Relaxed structures from a DFT study of Ga on Ba's site in BaTiO3 (P4mm)

They can include metastable forms and reference structures, such as a clean host or a free molecule. Learned potentials proposed many of the starting structures, and made any amorphous part.

A periodic cell (Ba11GaO36Ti12, charge +1), relaxed in r2SCAN:
60
Lattice="-3.972 -7.944 -4.1134 3.972 -7.944 4.1134 -7.944 3.972 4.1134" pbc="T T T"
Ti -5.877 -6.015 -2.19
O -1.963 -11.941 -1.991
O -3.962 -9.959 -1.981
O -5.977 -7.931 -1.978
O -1.952 -7.942 -1.985
O -7.969 -5.935 -1.991
O -3.959 -5.925 -1.989
O -1.955 -3.937 -2.005
Ba -0.024 -11.945 -0.026
Ba -3.975 -7.945 -0.049
Ba -7.971 -3.989 -0.03
Ba -3.978 -3.986 -0.01
Ba -0.025 -3.96 -0.026
O -2.016 -13.868 0.13
O -1.991 -9.925 0.139
O -9.909 -5.992 0.129
O -5.966 -5.972 0.131
O -1.984 -5.97 0.117
O -5.963 -1.977 0.119
O -2.005 -2.007 0.108
O -5.976 -9.947 0.183
Ti -2.031 -5.976 1.943
Ti -9.997 -5.894 1.921
Ti -9.955 -2.049 1.923
Ti -1.957 -1.95 1.902
Ti -1.99 -9.953 1.967
Ti -5.893 -9.855 2.005
Ti -6.021 -5.945 1.954
Ti 1.902 -5.878 1.988
Ti -5.983 -1.999 1.951
O -1.969 -11.886 2.127
O -3.994 -9.957 2.124
O 0.024 -9.898 2.109
O -5.987 -7.968 2.132
O -1.991 -7.939 2.126
O -7.926 -5.958 2.123
O -3.963 -5.976 2.101
O 0.028 -5.99 2.117
O -5.961 -3.973 2.092
O -1.966 -3.975 2.104
O -7.926 -1.99 2.112
O -3.972 -1.966 2.096
O -5.988 0.022 2.122
O -6.117 -11.919 2.283
O -7.938 -10.087 2.275
O 2.143 -7.939 2.273
Ba -3.966 -3.959 3.912
Ba -3.958 -7.924 4.103
Ba 0.033 -7.948 4.091
Ba -7.944 -3.968 4.101
Ba -0.018 -3.968 4.105
Ba -3.972 -0.018 4.1
O -5.921 -9.896 4.242
O -5.934 -5.934 4.26
O -1.999 -5.932 4.277
O -5.934 -2.005 4.267
Ti -6.024 -6.036 6.095
Ti -1.895 -6.027 6.109
O -3.974 -5.803 6.376
Ga -3.979 -3.976 6.915

A periodic cell (Ba11GaO36Ti12, charge -1), relaxed in r2SCAN:
60
Lattice="-3.972 -7.944 -4.1134 3.972 -7.944 4.1134 -7.944 3.972 4.1134" pbc="T T T"
Ti -5.982 -5.973 -2.172
O -1.973 -11.929 -1.993
O -3.961 -9.959 -1.958
O -5.977 -7.943 -1.959
O -1.945 -7.948 -1.955
O -7.912 -5.951 -1.995
O -3.954 -5.926 -1.961
O -1.968 -3.976 -1.991
Ba -0.025 -11.918 -0.012
Ba -3.996 -7.934 -0.025
Ba -0.018 -7.932 -0.007
Ba -7.982 -3.968 -0.019
Ba -3.995 -3.964 -0.008
Ba -0.026 -3.937 -0.021
O -2.008 -13.875 0.115
O -5.957 -9.916 0.146
O -1.987 -9.922 0.135
O -9.901 -5.975 0.113
O -5.958 -5.954 0.141
O -1.984 -5.958 0.134
O -5.952 -1.981 0.124
O -2.004 -2 0.114
Ti -10.016 -5.888 1.935
Ti -10.016 -1.993 1.94
Ti -2.001 -1.934 1.939
Ti -6.01 -9.939 1.993
Ti -2.036 -9.923 1.978
Ti -6.018 -5.962 1.983
Ti -2.034 -5.936 1.977
Ti -6.006 -1.988 1.976
O -5.938 -11.909 2.115
O -1.971 -11.912 2.125
O -7.927 -9.941 2.13
O -3.95 -9.925 2.13
O 0.029 -9.92 2.122
O 2.027 -7.954 2.143
O -5.951 -7.937 2.139
O -1.972 -7.949 2.133
O -7.926 -5.953 2.126
O -3.951 -5.956 2.128
O 0.026 -5.97 2.119
O -5.941 -3.966 2.132
O -1.969 -3.982 2.124
O -7.912 -1.983 2.121
O -3.943 -1.985 2.118
O -5.94 0.008 2.13
Ba -3.985 -7.932 4.109
Ba -0.001 -7.932 4.101
Ba -3.98 -3.957 4.095
Ba -0.025 -3.962 4.109
Ba -3.986 0.006 4.1
O -5.935 -9.901 4.23
O -1.977 -5.954 4.244
O -5.954 -5.946 4.242
O -5.953 -1.986 4.241
Ti -6.002 -5.939 6.097
Ti -2.035 -5.949 6.1
Ti -6.003 -1.947 6.094
O -3.942 -5.952 6.226
Ga -4.07 -3.93 7.849

A periodic cell (Ba11GaO36Ti12, atomic moments summing to 0.7 μB), relaxed in r2SCAN:
60
Lattice="-3.972 -7.944 -4.1134 3.972 -7.944 4.1134 -7.944 3.972 4.1134" pbc="T T T"
Ti -5.888 -6.012 -2.197
O -1.962 -11.938 -2.003
O -3.962 -9.963 -1.976
O -5.987 -7.931 -1.972
O -1.948 -7.944 -1.979
O -7.968 -5.937 -2.006
O -3.964 -5.92 -1.984
O -1.958 -3.944 -2.016
Ba -3.971 -7.94 -0.051
Ba -7.975 -3.982 -0.036
Ba -3.98 -3.981 -0.023
O -2.019 -13.867 0.119
O -5.966 -9.938 0.149
O -1.989 -9.927 0.129
O -9.903 -5.99 0.116
O -5.964 -5.965 0.126
O -1.982 -5.959 0.117
O -5.96 -1.979 0.113
O -2.014 -2.014 0.107
Ti -10.002 -5.896 1.915
Ti -9.963 -2.042 1.917
Ti -1.963 -1.951 1.906
Ti -1.99 -9.953 1.961
Ti -5.932 -9.895 1.981
Ti -6.015 -5.952 1.957
Ti -2.026 -5.965 1.95
Ti -5.979 -1.998 1.952
O -1.976 -11.894 2.118
O -3.987 -9.951 2.108
O 0.023 -9.899 2.097
O -5.978 -7.961 2.119
O -1.986 -7.94 2.118
O -7.924 -5.957 2.113
O -3.958 -5.971 2.1
O 0.033 -5.987 2.106
O -5.957 -3.967 2.097
O -1.971 -3.972 2.108
O -7.934 -1.986 2.105
O -3.975 -1.972 2.098
O -5.984 0.022 2.112
O -6.082 -11.915 2.201
O -7.932 -10.06 2.198
O 2.115 -7.941 2.199
Ba -3.974 -3.968 3.992
Ba -7.967 -7.977 4.078
Ba 0.036 -7.952 4.084
Ba -3.961 -7.936 4.091
Ba -7.953 -3.966 4.085
Ba -0.005 -3.973 4.09
Ba -7.966 0.024 4.077
Ba -3.978 -0.009 4.093
O -5.921 -9.895 4.231
O -5.947 -5.946 4.236
O -1.987 -5.944 4.244
O -5.945 -1.995 4.238
Ti -5.991 -6.007 6.08
Ti -1.931 -5.997 6.087
Ti -6.008 -1.934 6.082
O -3.974 -5.832 6.303
Ga -3.985 -3.983 7.247

A periodic cell (Ba25GaO78Ti26, charge +1), relaxed in r2SCAN:
130
Lattice="11.9159 3.972 0 0 11.9159 -4.1134 3.972 0 12.3402" pbc="T T T"
Ti 1.92 10.002 -2.192
Ti 9.914 9.994 -2.156
Ti 9.962 13.97 -2.198
Ti 5.923 9.932 -2.149
O 0.022 5.936 -2
O 1.995 7.911 -2
O 5.979 7.915 -1.998
O 4.003 9.919 -1.999
O 7.982 9.903 -2.005
O 2.015 11.91 -1.983
O 5.979 11.902 -2.003
O 9.949 11.886 -2.003
O 7.954 13.901 -2.001
O 11.922 13.869 -1.983
Ba 3.992 3.975 0
Ba 7.973 3.968 -0.01
Ba 3.97 7.944 -0.023
Ba 7.948 7.946 -0.018
Ba 11.923 7.915 -0.016
Ba 3.981 11.914 -0.039
Ba 7.961 11.92 -0.033
Ba 11.915 11.907 -0.014
O 2.028 2.013 0.119
O 5.968 1.981 0.11
O 1.994 5.948 0.109
O 5.971 5.956 0.113
O 9.908 5.986 0.119
O 1.981 9.929 0.115
O 5.976 9.923 0.108
O 9.94 9.921 0.113
O 9.94 13.91 0.134
Ti 1.953 1.946 1.915
Ti 9.992 5.914 1.912
Ti 1.979 9.896 1.94
Ti 5.979 9.905 1.943
Ti 5.964 1.983 1.953
Ti 2.004 5.922 1.95
Ti 5.996 5.945 1.954
Ti 9.948 9.897 1.953
Ti 9.937 13.886 1.961
O 3.989 1.977 2.11
O 1.988 3.986 2.109
O 5.962 3.976 2.109
O 9.916 3.972 2.128
O 3.967 5.97 2.112
O 7.936 5.957 2.112
O 11.923 5.984 2.128
O 1.987 7.965 2.115
O 5.965 7.956 2.113
O 9.938 7.958 2.113
O 3.98 9.935 2.095
O 7.944 9.935 2.114
O 11.917 9.94 2.112
O 5.972 11.932 2.096
O 9.928 11.936 2.119
O 11.923 13.916 2.124
Ba 3.979 11.916 3.909
Ba 3.972 3.958 4.069
Ba 7.955 3.973 4.086
Ba 11.915 3.974 4.081
Ba 3.979 7.941 4.073
Ba 7.97 7.929 4.076
Ba 11.921 7.944 4.085
Ba 7.956 11.913 4.079
Ba 11.92 11.906 4.072
O 1.981 1.993 4.238
O 5.972 1.995 4.226
O 5.956 5.965 4.24
O 9.934 9.941 4.244
O 13.908 9.938 4.247
O 9.939 5.962 4.251
O 5.941 9.957 4.259
O 9.935 13.906 4.251
O 13.929 13.932 4.27
Ti 5.975 1.968 6.057
Ti 5.969 5.911 6.076
Ti 9.937 5.947 6.08
Ti 13.895 5.934 6.062
Ti 6.047 9.851 6.091
Ti 9.989 9.927 6.083
Ti 13.94 9.877 6.083
Ti 13.84 13.822 6.098
Ti 9.934 13.899 6.083
O 3.981 2.006 6.213
O 7.941 2.006 6.235
O 5.961 3.991 6.231
O 9.937 3.995 6.244
O 13.9 3.992 6.215
O 3.971 5.966 6.233
O 7.936 5.981 6.231
O 11.924 5.979 6.239
O 5.927 7.976 6.227
O 9.925 7.972 6.236
O 13.904 7.967 6.235
O 7.919 9.973 6.225
O 11.917 9.952 6.229
O 9.946 11.932 6.237
O 13.938 11.953 6.229
O 11.943 13.935 6.225
O 3.975 10.075 6.377
O 5.812 11.903 6.391
Ga 3.983 11.906 6.92
Ba 3.976 3.97 8.205
Ba 7.952 3.981 8.197
Ba 11.918 3.975 8.198
Ba 7.954 7.939 8.216
Ba 11.911 7.95 8.209
Ba 3.975 7.976 8.212
Ba 7.926 11.91 8.219
Ba 11.909 11.906 8.23
O 5.961 5.955 8.347
O 9.935 9.923 8.345
O 13.916 9.928 8.338
O 13.875 13.868 8.346
O 5.944 1.958 8.379
O 13.935 5.928 8.375
O 9.937 5.952 8.357
O 5.991 9.894 8.354
Ti 6.032 2.06 10.213
Ti 5.919 6.027 10.191
Ti 9.88 5.955 10.198
Ti 13.832 6.03 10.211
O 7.935 1.943 10.34
O 5.937 3.917 10.339
O 9.928 3.949 10.35
O 7.962 5.932 10.34
O 11.956 5.907 10.338
O 13.952 7.893 10.335
O 3.988 1.823 10.495
O 14.067 3.965 10.508

A periodic cell (Ba25GaO78Ti26, charge -1), relaxed in r2SCAN:
130
Lattice="11.9159 3.972 0 0 11.9159 -4.1134 3.972 0 12.3402" pbc="T T T"
Ti 5.907 9.94 -2.163
Ti 1.904 9.986 -2.211
Ti 9.901 9.961 -2.161
Ti 9.926 13.949 -2.2
O 1.964 7.945 -2.015
O 5.941 7.947 -2.005
O 3.962 9.935 -2.015
O 7.926 9.935 -2.009
O 11.89 9.934 -2.01
O 2.003 11.917 -1.982
O 5.943 11.923 -2.01
O 9.91 11.921 -2.013
O 7.93 13.91 -2.016
O 11.901 13.876 -1.983
Ba 3.946 3.978 -0.029
Ba 7.939 3.977 -0.031
Ba 11.892 7.929 -0.038
Ba 3.935 7.961 -0.041
Ba 7.916 7.961 -0.03
Ba 3.949 11.925 -0.037
Ba 7.924 11.931 -0.04
Ba 11.894 11.922 -0.034
O 1.99 2.017 0.09
O 5.94 1.99 0.102
O 1.962 5.965 0.109
O 5.938 5.969 0.108
O 9.891 5.983 0.097
O 1.962 9.94 0.124
O 5.934 9.941 0.118
O 9.91 9.937 0.111
O 9.911 13.91 0.123
Ti 1.911 1.956 1.906
Ti 5.922 1.991 1.946
Ti 1.961 5.948 1.949
Ti 9.927 5.934 1.917
Ti 5.938 5.964 1.951
Ti 1.958 9.933 1.954
Ti 5.932 9.938 1.962
Ti 9.908 9.925 1.953
Ti 9.907 13.906 1.956
O 3.965 1.992 2.097
O 1.968 3.979 2.098
O 5.941 3.984 2.103
O 9.882 3.978 2.133
O 3.956 5.966 2.102
O 7.931 5.967 2.099
O 11.907 5.995 2.13
O 1.964 7.948 2.11
O 9.911 7.949 2.101
O 5.939 7.952 2.108
O 3.953 9.937 2.11
O 7.925 9.937 2.107
O 11.896 9.936 2.105
O 5.937 11.924 2.113
O 9.909 11.92 2.109
O 11.895 13.909 2.113
Ba 3.943 3.966 4.071
Ba 7.918 3.974 4.082
Ba 11.892 3.976 4.054
Ba 3.946 7.949 4.08
Ba 7.923 7.947 4.084
Ba 11.892 7.949 4.081
Ba 3.945 11.923 4.084
Ba 7.918 11.92 4.088
Ba 11.894 11.921 4.084
O 1.962 1.988 4.235
O 5.937 1.992 4.231
O 5.935 5.961 4.224
O 9.911 5.96 4.235
O 5.938 9.934 4.228
O 9.911 9.934 4.225
O 13.881 9.932 4.224
O 9.91 13.909 4.231
O 13.88 13.912 4.235
Ti 5.931 1.993 6.075
Ti 5.929 5.97 6.069
Ti 9.904 5.961 6.067
Ti 13.874 5.959 6.065
Ti 5.908 9.949 6.084
Ti 9.892 9.935 6.071
Ti 13.876 9.936 6.068
Ti 9.891 13.907 6.075
Ti 13.869 13.916 6.082
O 3.952 1.992 6.223
O 7.923 1.992 6.226
O 5.935 3.978 6.222
O 9.91 3.978 6.228
O 13.88 3.979 6.226
O 3.95 5.964 6.219
O 7.923 5.962 6.222
O 11.895 5.963 6.224
O 5.936 7.946 6.215
O 9.911 7.949 6.223
O 13.881 7.95 6.223
O 3.967 9.939 6.209
O 7.935 9.939 6.218
O 11.899 9.938 6.219
O 5.946 11.925 6.202
O 9.914 11.924 6.223
O 13.887 11.921 6.218
O 11.904 13.914 6.216
Ba 3.947 3.982 8.198
Ba 7.912 3.977 8.205
Ba 11.892 3.979 8.196
Ba 3.947 7.981 8.193
Ba 7.915 7.953 8.2
Ba 11.891 7.955 8.198
Ba 7.887 11.923 8.194
Ba 11.889 11.922 8.201
O 5.934 1.994 8.343
O 5.931 5.966 8.332
O 9.909 5.964 8.345
O 13.881 5.962 8.349
O 5.963 9.911 8.315
O 9.908 9.938 8.334
O 13.881 9.938 8.335
O 13.861 13.888 8.321
Ti 5.913 1.981 10.197
Ti 5.923 5.981 10.177
Ti 9.894 5.964 10.185
Ti 13.868 5.978 10.193
O 3.962 1.977 10.335
O 7.934 1.992 10.331
O 5.934 3.982 10.329
O 9.915 3.981 10.338
O 7.928 5.963 10.331
O 11.904 5.957 10.333
O 13.884 7.945 10.331
O 13.913 3.972 10.351
Ga 3.876 0.032 11.957

A periodic cell (Ba25GaO78Ti26, atomic moments summing to 0.7 μB), relaxed in r2SCAN:
130
Lattice="11.9159 3.972 0 0 11.9159 -4.1134 3.972 0 12.3402" pbc="T T T"
Ti 5.915 9.937 -2.156
Ti 1.913 10 -2.202
Ti 9.913 9.99 -2.158
Ti 9.963 13.968 -2.209
O 1.989 7.921 -2.003
O 5.97 7.923 -2.002
O 3.992 9.919 -2.004
O 7.967 9.91 -2.009
O 11.926 9.915 -2.003
O 2.02 11.912 -1.976
O 5.973 11.906 -2.008
O 9.942 11.896 -2.007
O 7.949 13.898 -2.009
O 11.917 13.865 -1.977
Ba 3.981 3.974 -0.013
Ba 7.979 3.972 -0.027
Ba 3.966 7.948 -0.027
Ba 7.949 7.948 -0.029
Ba 11.919 7.913 -0.029
Ba 3.977 11.915 -0.039
Ba 7.956 11.923 -0.037
Ba 11.916 11.912 -0.015
O 2.024 2.014 0.112
O 5.964 1.982 0.102
O 1.989 5.951 0.106
O 5.968 5.958 0.105
O 9.905 5.99 0.113
O 1.984 9.93 0.118
O 5.968 9.928 0.105
O 9.938 9.926 0.109
O 9.938 13.907 0.13
Ti 1.948 1.936 1.907
Ti 5.958 1.984 1.947
Ti 2.002 5.919 1.948
Ti 5.998 5.946 1.947
Ti 9.995 5.905 1.904
Ti 1.983 9.902 1.945
Ti 5.971 9.913 1.942
Ti 9.945 9.892 1.949
Ti 9.935 13.882 1.955
O 3.988 1.978 2.104
O 1.99 3.981 2.107
O 5.962 3.972 2.103
O 9.906 3.974 2.134
O 3.974 5.961 2.104
O 7.94 5.958 2.107
O 11.925 5.989 2.134
O 5.968 7.948 2.105
O 1.99 7.952 2.11
O 9.938 7.956 2.111
O 3.983 9.931 2.094
O 7.949 9.93 2.107
O 11.921 9.936 2.109
O 5.967 11.92 2.095
O 9.931 11.925 2.112
O 11.922 13.909 2.118
Ba 3.977 11.909 3.997
Ba 3.971 3.952 4.065
Ba 7.951 3.965 4.081
Ba 11.916 3.97 4.074
Ba 3.98 7.93 4.067
Ba 7.968 7.923 4.074
Ba 11.924 7.937 4.084
Ba 7.957 11.909 4.072
Ba 11.923 11.902 4.073
O 1.985 1.984 4.242
O 5.967 1.987 4.227
O 5.961 5.955 4.235
O 9.939 5.955 4.249
O 5.957 9.937 4.234
O 9.938 9.93 4.241
O 13.911 9.927 4.242
O 9.935 13.898 4.243
O 13.921 13.911 4.241
Ti 5.966 1.969 6.061
Ti 5.964 5.923 6.07
Ti 9.937 5.941 6.074
Ti 13.899 5.933 6.066
Ti 6.009 9.886 6.074
Ti 9.968 9.923 6.079
Ti 13.927 9.89 6.078
Ti 9.93 13.898 6.08
Ti 13.876 13.857 6.08
O 3.981 1.995 6.214
O 7.943 1.998 6.228
O 5.961 3.981 6.224
O 9.935 3.982 6.236
O 13.903 3.977 6.216
O 3.977 5.959 6.227
O 7.939 5.971 6.227
O 11.921 5.969 6.235
O 5.935 7.966 6.216
O 9.929 7.96 6.232
O 13.906 7.956 6.231
O 11.923 9.944 6.226
O 7.929 9.962 6.216
O 9.946 11.923 6.229
O 13.935 11.939 6.22
O 11.94 13.925 6.215
O 3.982 10.049 6.306
O 5.839 11.908 6.31
Ga 3.986 11.911 7.227
Ba 3.973 3.975 8.2
Ba 7.947 3.974 8.196
Ba 11.915 3.968 8.195
Ba 7.947 7.942 8.203
Ba 3.975 7.982 8.194
Ba 11.911 7.95 8.208
Ba 7.916 11.913 8.2
Ba 11.91 11.91 8.214
O 5.957 5.957 8.343
O 5.993 9.895 8.346
O 9.929 9.927 8.339
O 13.91 9.931 8.336
O 13.871 13.868 8.336
O 5.952 1.968 8.351
O 13.919 5.939 8.35
O 9.933 5.952 8.353
Ti 5.993 2.035 10.192
Ti 5.924 6.023 10.187
Ti 9.892 5.958 10.194
Ti 13.861 6.004 10.194
O 7.935 1.951 10.329
O 5.938 3.932 10.332
O 9.925 3.956 10.346
O 7.95 5.938 10.335
O 11.943 5.916 10.329
O 13.939 7.905 10.329
O 3.982 1.851 10.422
O 14.039 3.965 10.43

A periodic cell (Ba11GaO36Ti12, charge +1), relaxed in r2SCAN:
60
Lattice="-3.972 -7.944 -4.1134 3.972 -7.944 4.1134 -7.944 3.972 4.1134" pbc="T T T"
Ti -5.937 -6.117 -2.118
O -1.915 -12.008 -1.971
O -1.967 -7.954 -1.975
O -1.928 -3.91 -1.968
O -3.918 -9.979 -1.926
O -3.944 -5.919 -1.941
O -5.927 -7.941 -1.785
Ba -0.037 -12.033 -0.035
Ba -3.984 -7.977 0.025
Ba -0.038 -7.963 -0.036
Ba -7.961 -4 -0.016
Ba -4.021 -3.986 0.004
Ba -0.045 -3.878 -0.032
O -1.976 -9.951 0.129
O -9.912 -5.985 0.121
O -5.964 -5.957 0.12
O -1.985 -5.957 0.112
O -5.987 -2.006 0.105
O -1.759 -1.546 0.116
O -6.009 -9.983 0.152
Ti -2.062 -6.002 1.936
Ti -10.022 -5.889 1.932
Ti -10.021 -2.074 1.936
O -2.001 -11.951 2.035
Ti -5.965 -9.995 2.007
Ti -2.028 -10.031 1.952
O 1.836 -7.96 2.013
Ti -6.05 -5.96 1.966
O -1.994 -3.878 2.009
Ti -6.064 -1.965 1.96
O -3.908 -1.925 2.034
Ti -2 -1.939 1.988
O -5.788 -11.944 2.108
O -0.002 -9.985 2.126
O -3.973 -9.926 2.109
O -6.046 -8.03 2.106
O -1.971 -7.913 2.104
O -7.929 -5.97 2.115
O -3.964 -5.979 2.099
O 0.002 -5.912 2.118
O -5.953 -3.979 2.121
O -7.932 -1.998 2.116
O -6.047 0.031 2.098
O -3.92 1.921 2.054
Ba -3.99 -3.968 4.019
Ba -3.995 -7.964 4.065
Ba -0.11 -7.946 4.104
Ba -0.029 -3.994 4.083
Ba -4.01 0.007 4.088
O -5.939 -9.929 4.248
O 2.188 -6.394 4.22
O -5.965 -6.012 4.191
O -5.952 -1.96 4.188
O -2.051 -5.923 4.266
Ti -6.08 -6.035 6.003
Ti -6.088 -1.937 6.006
Ti -2.002 -5.879 6.115
O -4.003 -5.574 6.394
O -3.99 -2.423 6.414
Ga -4.729 -3.99 7.418

A periodic cell (Ba11GaO36Ti12, atomic moments summing to 0.7 μB), relaxed in r2SCAN:
60
Lattice="-3.972 -7.944 -4.1134 3.972 -7.944 4.1134 -7.944 3.972 4.1134" pbc="T T T"
Ti -5.907 -6.024 -2.206
O -3.919 -9.935 -1.98
O -5.951 -7.896 -1.973
O -1.934 -7.924 -2.002
O -7.943 -5.941 -2.037
O -3.945 -5.908 -2.008
Ba -7.973 -3.987 -0.065
Ba -3.984 -7.949 -0.046
Ba -3.978 -3.972 -0.025
O -1.986 -13.891 0.089
O -5.946 -9.921 0.063
O -1.962 -9.916 0.099
O -9.925 -5.956 0.08
O -1.976 -5.951 0.097
O -5.938 -5.931 0.092
O -5.947 -1.975 0.093
O -1.832 -1.836 0.083
Ti -2.045 -9.971 1.938
Ti -6.011 -5.992 1.933
Ti -2.022 -5.99 1.933
Ti -10.011 -5.896 1.899
Ti -10.005 -2.065 1.87
Ti -6.022 -2.013 1.942
Ti -6.033 -9.993 1.97
O -7.903 -9.905 2.044
O -3.902 -1.957 2.049
Ti -1.999 -1.978 2.017
O -5.927 -11.879 2.057
O -1.96 -11.882 2.087
O -3.933 -9.908 2.081
O 0.047 -9.906 2.096
O -9.91 -7.945 2.074
O -5.932 -7.908 2.083
O -1.958 -7.905 2.095
O 0.05 -5.965 2.087
O -7.91 -5.942 2.073
O -3.925 -5.931 2.086
O -5.929 -3.929 2.091
O -1.948 -3.907 2.061
O -7.918 -1.977 2.067
O -9.904 0.025 2.078
O -5.966 0.041 2.095
O 2.11 -7.932 2.188
Ba -7.977 -7.985 4.031
Ba -3.963 -7.948 4.058
Ba -0.001 -7.945 4.077
Ba -7.953 -3.968 4.064
Ba -3.982 -3.973 4.053
Ba 0.005 -3.973 4.07
Ba -7.965 -0.008 4.061
Ba -3.976 0.007 4.064
O -5.934 -9.903 4.172
O -5.949 -5.951 4.191
O -1.993 -5.937 4.225
O -5.948 -1.993 4.211
Ti -6.047 -6.058 6.009
Ti -1.934 -5.973 6.075
Ti -5.988 -1.933 6.066
O -3.968 -5.836 6.3
Ga -4.456 -4.448 7.619

A periodic cell (Ba11GaO36Ti12, charge +1), relaxed in HSE06:
60
Lattice="-3.972 -7.944 -4.1134 3.972 -7.944 4.1134 -7.944 3.972 4.1134" pbc="T T T"
Ti -5.871 -6.021 -2.203
O -1.958 -11.95 -1.981
O -3.958 -9.957 -1.976
O -5.98 -7.929 -1.975
O -1.951 -7.943 -1.98
O -7.978 -5.929 -1.982
O -3.956 -5.922 -1.981
O -1.953 -3.928 -1.993
Ba -3.979 -7.944 -0.065
Ba -7.965 -3.983 -0.03
Ba -3.994 -3.977 -0.024
O -1.986 -5.973 0.141
O -5.967 -1.97 0.142
O -2.019 -2.018 0.136
O -2.029 -13.856 0.164
O -5.973 -9.943 0.209
O -1.995 -9.926 0.166
O -9.894 -6.004 0.159
O -5.968 -5.975 0.156
Ti -1.991 -9.959 1.949
Ti -2.042 -5.982 1.926
Ti -10.011 -5.892 1.905
Ti -6.039 -5.94 1.936
Ti -9.957 -2.058 1.905
Ti -5.994 -2 1.925
Ti -1.963 -1.95 1.883
Ti -5.887 -9.847 1.99
Ti 1.893 -5.87 1.97
O -1.971 -11.875 2.131
O -3.995 -9.957 2.128
O 0.03 -9.893 2.112
O -5.985 -7.97 2.138
O -1.992 -7.937 2.126
O -7.914 -5.96 2.133
O -3.955 -5.977 2.103
O 0.037 -5.998 2.117
O -5.954 -3.971 2.099
O -1.968 -3.979 2.104
O -7.919 -1.989 2.129
O -3.972 -1.967 2.107
O -5.99 0.026 2.129
O -6.107 -11.919 2.289
O -7.933 -10.082 2.282
O 2.142 -7.937 2.279
Ba -3.957 -3.96 3.855
Ba -7.967 -7.978 4.078
Ba 0.031 -7.953 4.077
Ba -3.954 -7.925 4.094
Ba -7.944 -3.975 4.078
Ba -0.025 -3.972 4.075
Ba -7.968 0.023 4.079
Ba -3.974 -0.019 4.08
O -5.906 -9.885 4.271
O -5.931 -5.936 4.281
O -1.996 -5.937 4.302
O -5.934 -2.006 4.289
Ti -6.032 -6.044 6.076
Ti -1.888 -6.037 6.092
O -3.972 -5.807 6.385
Ga -3.975 -3.976 6.865

A periodic cell (Ba11GaO36Ti12, charge -1), relaxed in HSE06:
60
Lattice="-3.972 -7.944 -4.1134 3.972 -7.944 4.1134 -7.944 3.972 4.1134" pbc="T T T"
Ti -5.986 -5.972 -2.19
O -1.976 -11.937 -1.988
O -3.952 -9.964 -1.951
O -5.98 -7.942 -1.952
O -1.943 -7.949 -1.95
O -7.906 -5.95 -1.984
O -3.947 -5.918 -1.952
O -1.97 -3.973 -1.987
Ba -0.033 -11.917 -0.032
Ba -3.997 -7.934 -0.038
Ba -0.022 -7.93 -0.023
Ba -7.985 -3.971 -0.037
Ba -3.993 -3.964 -0.017
O -2.015 -13.868 0.143
O -9.897 -5.984 0.143
O -2.015 -2.014 0.141
O -5.955 -9.916 0.177
O -1.988 -9.922 0.166
O -5.957 -5.953 0.171
O -1.984 -5.958 0.163
O -5.953 -1.981 0.154
Ti -10.023 -5.885 1.917
Ti -10.024 -1.995 1.919
Ti -2.005 -1.933 1.92
Ti -6.014 -9.94 1.972
Ti -2.041 -9.922 1.96
Ti -6.024 -5.962 1.964
Ti -2.038 -5.936 1.957
Ti -6.011 -1.986 1.956
O -5.932 -11.907 2.104
O -1.969 -11.906 2.136
O -7.917 -9.934 2.122
O -3.943 -9.925 2.137
O 0.038 -9.921 2.127
O 2.023 -7.957 2.138
O -5.953 -7.934 2.144
O -1.971 -7.948 2.142
O -7.912 -5.951 2.131
O -3.939 -5.956 2.136
O 0.036 -5.97 2.127
O -5.942 -3.961 2.137
O -1.967 -3.986 2.134
O -7.899 -1.985 2.124
O -3.935 -1.982 2.128
O -5.942 0.01 2.134
Ba -3.989 -7.933 4.092
Ba -0.004 -7.933 4.088
Ba -3.984 -3.954 4.071
Ba -0.022 -3.962 4.095
Ba -7.973 0.027 4.072
Ba -3.989 0.005 4.085
O -5.925 -9.888 4.257
O -1.975 -5.955 4.272
O -5.959 -5.946 4.267
O -5.956 -1.983 4.267
Ti -6.008 -5.943 6.072
Ti -2.038 -5.948 6.078
Ti -6.01 -1.943 6.071
O -3.933 -5.962 6.215
Ga -4.079 -3.939 7.829

A periodic cell (Ba11GaO36Ti12, net moment 1 μB), relaxed in HSE06:
60
Lattice="-3.972 -7.944 -4.1134 3.972 -7.944 4.1134 -7.944 3.972 4.1134" pbc="T T T"
Ti -5.895 -6.029 -2.207
O -1.958 -11.948 -1.989
O -3.957 -9.968 -1.963
O -5.991 -7.928 -1.962
O -1.943 -7.945 -1.965
O -7.971 -5.934 -1.989
O -3.962 -5.915 -1.966
O -1.955 -3.934 -1.999
Ba -3.982 -7.945 -0.056
Ba -7.976 -3.987 -0.046
Ba -3.99 -3.983 -0.026
O -1.985 -5.963 0.15
O -5.961 -1.977 0.144
O -2.025 -2.024 0.136
O -2.026 -13.858 0.153
O -5.963 -9.93 0.188
O -1.991 -9.928 0.163
O -9.891 -6.001 0.15
O -5.966 -5.968 0.164
Ti -2.011 -9.964 1.949
Ti -6.03 -5.971 1.949
Ti -2.039 -5.981 1.938
Ti -10.02 -5.899 1.903
Ti -9.974 -2.05 1.905
Ti -5.99 -2.015 1.936
Ti -1.977 -1.966 1.891
Ti -5.943 -9.904 1.971
O -1.969 -11.878 2.133
O -3.981 -9.948 2.127
O 0.037 -9.896 2.112
O -5.978 -7.958 2.136
O -1.984 -7.936 2.132
O -7.909 -5.955 2.129
O -3.947 -5.964 2.118
O 0.044 -5.989 2.116
O -5.951 -3.959 2.111
O -1.969 -3.971 2.119
O -7.923 -1.987 2.12
O -3.967 -1.97 2.111
O -5.984 0.033 2.119
O -6.065 -11.906 2.207
O -7.927 -10.045 2.206
O 2.123 -7.938 2.207
Ba -3.967 -3.962 3.98
Ba -7.968 -7.978 4.075
Ba -3.966 -7.936 4.084
Ba 0.033 -7.95 4.07
Ba -7.956 -3.971 4.082
Ba -0.012 -3.977 4.079
Ba -7.968 0.026 4.066
Ba -3.984 -0.012 4.073
O -5.909 -9.886 4.265
O -5.942 -5.943 4.263
O -1.984 -5.945 4.274
O -5.946 -1.992 4.266
Ti -6.008 -6.014 6.062
Ti -1.93 -6.006 6.071
Ti -6.019 -1.932 6.065
O -3.961 -5.829 6.314
Ga -3.99 -3.989 7.215
